Relaxed structures: ScAg

In ScAg, every Sc atom was replaced by Li, Zn or La. Each began in the structure of ScAg, and the atoms and the lattice relaxed within its symmetry.

LiAg (Pm-3m), held on the lattice of ScAg, relaxed in r2SCAN (VASP):
{"group": "Pm-3m", "cell": {"a": 3.417}, "sites": [["Ag", "1a", 0, 0, 0], ["Li", "1b", 0.5, 0.5, 0.5]]}
